Relaxed structures: Ti2CN

The amount of O in Ti2CN was varied, by putting it in place of one C atom in cells of 28 and 16 atoms. In each cell the atoms and the lattice relaxed.

O substituting for C in Ti2CN (R-3m), 14.3% O, relaxed in PBEsol:
{"group": "R-3", "cell": {"a": 7.941, "c": 14.716}, "sites": [["C", "18f", 0.0488, 0.809, 0.6669], ["N", "3b", 0, 0, 0.5], ["N", "18f", 0.0463, 0.8088, 0.1663], ["O", "3a", 0, 0, 0], ["Ti", "6c", 0, 0, 0.2511], ["Ti", "18f", 0.0464, 0.8009, 0.9149], ["Ti", "18f", 0.0468, 0.8087, 0.4158]]}

O substituting for C in Ti2CN (R-3m), 25% O, relaxed in PBEsol:
{"group": "R-3m", "cell": {"a": 6.003, "c": 14.671}, "sites": [["C", "9e", 0, 0.5, 0], ["N", "3b", 0, 0, 0.5], ["N", "9d", 0, 0.5, 0.5], ["O", "3a", 0, 0, 0], ["Ti", "6c", 0, 0, 0.25], ["Ti", "18h", 0.0102, 0.5051, 0.2487]]}
